Crystal record: HfPdAu6 (C2)

This crystal was built from HfPdAu6 (C2/m) by rearranging the Pd and Hf atoms into a pattern of space group C2.

Method
Structure relaxed by r2SCAN in our DFT code. Also run on that structure: the hybrid HSE06 (our DFT code). Relaxed separately: PBEsol (our DFT code).

Computing times, on virtual CPUs of a shared Intel Xeon server
Method | k-points | One run
r2SCAN (our DFT code) | 5×5×5 | 3.6 min on 16 CPUs
r2SCAN (VASP) | 5×5×5 | not given
PBEsol (our DFT code) | 5×5×5 | 4.2 min on 16 CPUs
MS1 (VASP) | 5×5×5 | not given
HSE06 (our DFT code) | 5×5×5 | 9.7 min on 16 CPUs
One run is the wall time to compute the 24-atom cell from scratch, at fixed geometry with those k-points, plus any analysis of its bands, orbitals and charges, which differs between methods.

HSE06 tends to make a metal's bands too wide and its moments too large, so a GGA is often nearer to measurement. The density of states is a broadened average over interpolated bands, and can be 20% or more from the value at the Fermi level itself.

Structure
data_HfPdAu6
_symmetry_space_group_name_H-M 'C2'
_symmetry_Int_Tables_number 5
_cell_length_a 8.912
_cell_length_b 12.695
_cell_length_c 8.388
_cell_angle_alpha 90
_cell_angle_beta 118.11
_cell_angle_gamma 90
loop_
_atom_site_label
_atom_site_fract_x
_atom_site_fract_y
_atom_site_fract_z
Pd1 0 0.0013 0.5
Pd2 0 0.3336 0.5
Hf1 0 0.669 0.5
Pd3 0 0.9976 0
Hf2 0 0.3319 0
Hf3 0 0.6661 0
Au1 0.2528 0.0016 0.377
Au2 0.2507 0.3349 0.3774
Au3 0.2504 0.1684 0.6251
Au4 0.251 0.4994 0.1248
Au5 0.2514 0.8326 0.1282
Au6 0.2463 0.1632 0.1223
Au7 0.0016 0.5013 0.249
Au8 0.4978 0.331 0.2483
Au9 0.0017 0.1678 0.2509

Stability
At 0 K, the machine-learned potential MACE-MPA-0 finds no imaginary vibration at the zone centre. In r2SCAN another ordering, of space group C2/m, lies 8 meV/atom lower.

Properties
Method | Formation energy (eV/atom) | Volume per atom (Å³) | Density of states within 0.4 eV of E_F (states/eV per atom)
r2SCAN | −0.284 | 17.44 | 0.38
HSE06 | n/a | n/a | 0.31
PBEsol | −0.289 | 16.98 | 0.41

It has no band gap in r2SCAN. It has none in HSE06 either.